Computed properties of KBrCl2 (P63/mmc)

KBrCl2 was derived from RbBrCl2 (P63/mmc) by replacing Rb by K.

Our DFT code relaxed the cell in r2SCAN, with our DFT code's soft PAW datasets, plane waves to 500 eV, Gaussian smearing of 0.02 eV. That geometry also served for the hybrid HSE06 (VASP). A copy was also relaxed with PBEsol (VASP) and the machine-learned potential PET-MAD-S 1.6.

Computing times, on virtual CPUs of a shared AMD EPYC server
Method | k-points | One run
r2SCAN (our DFT code) | 5×5×2 | 37 s on 1 CPU
PBEsol (VASP) | 5×5×2 | not given
rSCAN (GPAW) | 5×5×2 | not given
mTASK (VASP) | 5×5×2 | not given
HISS (our DFT code) | 3×3×1 | 34 s on 1 CPU
HSE06 (VASP) | 3×3×1 | not given
PET-MAD-S 1.6 | n/a | under 1 s on 1 CPU
One run is the wall time to compute the 8-atom cell from scratch, at fixed geometry with those k-points, plus any analysis of its bands, orbitals and charges, which differs between methods.

The formation energy's elemental references include the Br2 molecule.

Property | r2SCAN | HSE06 | PBEsol | PET-MAD-S 1.6
Band gap (eV) | 2.68 | 3.70 | 2.42 | n/a
Formation energy (eV/atom) | −1.220 | n/a | −1.125 | −1.225
Volume per atom (Å³) | 40.19 | n/a | 39.56 | 40.12
Mean static permittivity | 6.1 | n/a | 6.0 | n/a
Bulk modulus (GPa) | n/a | n/a | n/a | 11
Harmonic-mean electron mass (m_e) | 1.158 | n/a | 1.101 | n/a

In r2SCAN the gap is direct; the valence edge is mainly Br p and Cl p; the conduction edge is mainly Br p and Cl p. mTASK in the program VASP disagrees on the harmonic-mean electron mass, giving 2.112 m_e. PBEsol+D4 in our DFT code has no result, as its dispersion term jumps near this geometry.

At 0 K, r2SCAN finds a vibration that is very soft or unstable.

data_KBrCl2
_symmetry_space_group_name_H-M 'P63/mmc'
_symmetry_Int_Tables_number 194
_cell_length_a 5.016
_cell_length_b 5.016
_cell_length_c 14.756
_cell_angle_alpha 90
_cell_angle_beta 90
_cell_angle_gamma 120
loop_
_atom_site_label
_atom_site_fract_x
_atom_site_fract_y
_atom_site_fract_z
Cl1 0.3333 0.6667 0.0866
Br1 0.3333 0.6667 0.25
K1 0 0 0

K has 6 Cl at 3.17 Å.